Relaxed structures: LuNi2B2C

The amount of Cu in LuNi2B2C was varied, by putting it in place of one Ni atom in cells of 30 and 12 atoms. In each cell the atoms and the lattice relaxed.

Cu substituting for Ni in LuNi2B2C (I4/mmm), 10% Cu, relaxed in PBEsol (VASP):
{"group": "I-4", "cell": {"a": 7.677, "c": 10.52}, "sites": [["B", "4e", 0, 0, 0.3583], ["B", "8g", 0.101, 0.2997, 0.1438], ["B", "8g", 0.103, 0.2927, 0.8615], ["C", "2b", 0, 0, 0.5], ["C", "8g", 0.0996, 0.3006, 0.002], ["Cu", "2d", 0, 0.5, 0.75], ["Lu", "2a", 0, 0, 0], ["Lu", "8g", 0.1006, 0.2991, 0.4977], ["Ni", "2c", 0, 0.5, 0.25], ["Ni", "8g", 0.0993, 0.8006, 0.2498], ["Ni", "8g", 0.0993, 0.7983, 0.7495]]}

Cu substituting for Ni in LuNi2B2C (I4/mmm), 25% Cu, relaxed in PBEsol (VASP):
12
Lattice="-3.433 3.433 0 -3.4319 -3.4319 0 1.7159 1.7159 5.3132" pbc="T T T"
Lu -3.428 -0.004 0
Lu -0.005 0.005 0
C -5.147 1.715 0
C -1.718 1.718 0
B -1.779 -1.721 1.479
B -1.654 1.722 1.479
Ni -1.716 0 2.657
Cu -3.433 1.717 2.657
Ni 0 1.716 2.657
Ni -1.717 3.433 2.657
B -3.438 -0.062 3.834
B 0.005 0.063 3.834

Cu substituting for Ni in LuNi2B2C (I4/mmm), 25% Cu, relaxed in r2SCAN (VASP):
12
Lattice="-3.4509 3.4509 0 -3.4499 -3.4499 0 1.7249 1.7249 5.3465" pbc="T T T"
C -1.725 -1.725 0
Lu -3.447 -0.003 0
Lu -0.003 0.003 0
C -1.725 1.725 0
B -1.792 -1.732 1.477
B -1.658 1.732 1.477
Ni -1.725 0 2.673
Cu -3.451 1.726 2.673
Ni 0 1.725 2.673
Ni -1.726 3.451 2.673
B -3.457 -0.066 3.87
B 0.007 0.067 3.87
